Relaxed structures: Ca2Pb4Te3Se3

In Ca2Pb4Te3Se3, a fraction x of the Te atoms was replaced by S. Every composition used one cell of 12 atoms with 3 of these sites, and the atoms and the lattice relaxed.

Ca2Pb4Te3Se3 (Pmmm), relaxed in HSE06 (VASP):
{"group": "Pmmm", "cell": {"a": 4.451, "b": 6.324, "c": 13.4}, "sites": [["Ca", "1a", 0, 0, 0], ["Ca", "1h", 0.5, 0.5, 0.5], ["Pb", "2q", 0, 0, 0.3325], ["Pb", "2t", 0.5, 0.5, 0.1672], ["Se", "1d", 0.5, 0, 0.5], ["Se", "2s", 0.5, 0, 0.1609], ["Te", "1e", 0, 0.5, 0], ["Te", "2r", 0, 0.5, 0.3376]]}

Ca2Pb4Te3Se3 (Pmmm), relaxed in PBEsol (VASP):
{"group": "Pmmm", "cell": {"a": 4.401, "b": 6.256, "c": 13.263}, "sites": [["Ca", "1a", 0, 0, 0], ["Ca", "1h", 0.5, 0.5, 0.5], ["Pb", "2q", 0, 0, 0.3324], ["Pb", "2t", 0.5, 0.5, 0.1676], ["Se", "1d", 0.5, 0, 0.5], ["Se", "2s", 0.5, 0, 0.1611], ["Te", "1e", 0, 0.5, 0], ["Te", "2r", 0, 0.5, 0.3377]]}

Ca2Pb4Te3Se3 (Pmmm), relaxed in r2SCAN (VASP):
{"group": "Pmmm", "cell": {"a": 4.458, "b": 6.335, "c": 13.434}, "sites": [["Ca", "1a", 0, 0, 0], ["Ca", "1h", 0.5, 0.5, 0.5], ["Pb", "2q", 0, 0, 0.3323], ["Pb", "2t", 0.5, 0.5, 0.1673], ["Se", "1d", 0.5, 0, 0.5], ["Se", "2s", 0.5, 0, 0.1603], ["Te", "1e", 0, 0.5, 0], ["Te", "2r", 0, 0.5, 0.338]]}

Ca2Pb4Te3Se3 (Pmmm), relaxed in LAK (VASP):
{"group": "Pmmm", "cell": {"a": 4.53, "b": 6.444, "c": 13.659}, "sites": [["Ca", "1a", 0, 0, 0], ["Ca", "1h", 0.5, 0.5, 0.5], ["Pb", "2q", 0, 0, 0.3322], ["Pb", "2t", 0.5, 0.5, 0.167], ["Se", "1d", 0.5, 0, 0.5], ["Se", "2s", 0.5, 0, 0.1572], ["Te", "1e", 0, 0.5, 0], ["Te", "2r", 0, 0.5, 0.3402]]}

Ca2Pb4Te2Se3S (Pmmm), relaxed in PBEsol (VASP):
{"group": "Pmmm", "cell": {"a": 4.31, "b": 6.195, "c": 13.038}, "sites": [["Ca", "1a", 0, 0, 0], ["Ca", "1h", 0.5, 0.5, 0.5], ["Pb", "2q", 0, 0, 0.3313], ["Pb", "2t", 0.5, 0.5, 0.1502], ["S", "1e", 0, 0.5, 0], ["Se", "1d", 0.5, 0, 0.5], ["Se", "2s", 0.5, 0, 0.1572], ["Te", "2r", 0, 0.5, 0.33]]}

Ca2Pb4Te2Se3S (Pmmm), relaxed in r2SCAN (VASP):
{"group": "Pmmm", "cell": {"a": 4.365, "b": 6.269, "c": 13.203}, "sites": [["Ca", "1a", 0, 0, 0], ["Ca", "1h", 0.5, 0.5, 0.5], ["Pb", "2q", 0, 0, 0.3312], ["Pb", "2t", 0.5, 0.5, 0.1502], ["S", "1e", 0, 0.5, 0], ["Se", "1d", 0.5, 0, 0.5], ["Se", "2s", 0.5, 0, 0.1562], ["Te", "2r", 0, 0.5, 0.3306]]}

Ca2Pb4Te2Se3S (Pmmm), relaxed in LAK (VASP):
{"group": "Pmmm", "cell": {"a": 4.43, "b": 6.374, "c": 13.423}, "sites": [["Ca", "1a", 0, 0, 0], ["Ca", "1h", 0.5, 0.5, 0.5], ["Pb", "2q", 0, 0, 0.3311], ["Pb", "2t", 0.5, 0.5, 0.1497], ["S", "1e", 0, 0.5, 0], ["Se", "1d", 0.5, 0, 0.5], ["Se", "2s", 0.5, 0, 0.1529], ["Te", "2r", 0, 0.5, 0.333]]}

Ca2Pb4TeSe3S2 (Pmm2), relaxed in PBEsol (VASP):
{"group": "Pmm2", "cell": {"a": 4.238, "b": 6.09, "c": 12.831}, "sites": [["Ca", "1a", 0, 0, 0.0015], ["Ca", "1d", 0.5, 0.5, 0.4788], ["Pb", "1a", 0, 0, 0.3325], ["Pb", "1a", 0, 0, 0.6694], ["Pb", "1d", 0.5, 0.5, 0.1649], ["Pb", "1d", 0.5, 0.5, 0.8478], ["S", "1b", 0, 0.5, 0.0077], ["S", "1b", 0, 0.5, 0.3353], ["Se", "1c", 0.5, 0, 0.1591], ["Se", "1c", 0.5, 0, 0.4979], ["Se", "1c", 0.5, 0, 0.8429], ["Te", "1b", 0, 0.5, 0.662]]}

Ca2Pb4TeSe3S2 (Pmm2), relaxed in r2SCAN (VASP):
{"group": "Pmm2", "cell": {"a": 4.29, "b": 6.16, "c": 12.99}, "sites": [["Ca", "1a", 0, 0, 0.0018], ["Ca", "1d", 0.5, 0.5, 0.4791], ["Pb", "1a", 0, 0, 0.3326], ["Pb", "1a", 0, 0, 0.6692], ["Pb", "1d", 0.5, 0.5, 0.1645], ["Pb", "1d", 0.5, 0.5, 0.8475], ["S", "1b", 0, 0.5, 0.0079], ["S", "1b", 0, 0.5, 0.3363], ["Se", "1c", 0.5, 0, 0.1585], ["Se", "1c", 0.5, 0, 0.4969], ["Se", "1c", 0.5, 0, 0.8437], ["Te", "1b", 0, 0.5, 0.662]]}

Ca2Pb4Se3S3 (Pmmm), relaxed in PBEsol (VASP):
{"group": "Pmmm", "cell": {"a": 4.183, "b": 5.96, "c": 12.634}, "sites": [["Ca", "1a", 0, 0, 0], ["Ca", "1h", 0.5, 0.5, 0.5], ["Pb", "2q", 0, 0, 0.3325], ["Pb", "2t", 0.5, 0.5, 0.1675], ["S", "1e", 0, 0.5, 0], ["S", "2r", 0, 0.5, 0.3419], ["Se", "1d", 0.5, 0, 0.5], ["Se", "2s", 0.5, 0, 0.1589]]}

Ca2Pb4Se3S3 (Pmmm), relaxed in r2SCAN (VASP):
{"group": "Pmmm", "cell": {"a": 4.231, "b": 6.024, "c": 12.786}, "sites": [["Ca", "1a", 0, 0, 0], ["Ca", "1h", 0.5, 0.5, 0.5], ["Pb", "2q", 0, 0, 0.3328], ["Pb", "2t", 0.5, 0.5, 0.1674], ["S", "1e", 0, 0.5, 0], ["S", "2r", 0, 0.5, 0.3424], ["Se", "1d", 0.5, 0, 0.5], ["Se", "2s", 0.5, 0, 0.1586]]}

Ca2Pb4Se3S3 (Pmmm), relaxed in LAK (VASP):
{"group": "Pmmm", "cell": {"a": 4.286, "b": 6.104, "c": 12.958}, "sites": [["Ca", "1a", 0, 0, 0], ["Ca", "1h", 0.5, 0.5, 0.5], ["Pb", "2q", 0, 0, 0.3332], ["Pb", "2t", 0.5, 0.5, 0.167], ["S", "1e", 0, 0.5, 0], ["S", "2r", 0, 0.5, 0.3448], ["Se", "1d", 0.5, 0, 0.5], ["Se", "2s", 0.5, 0, 0.1563]]}
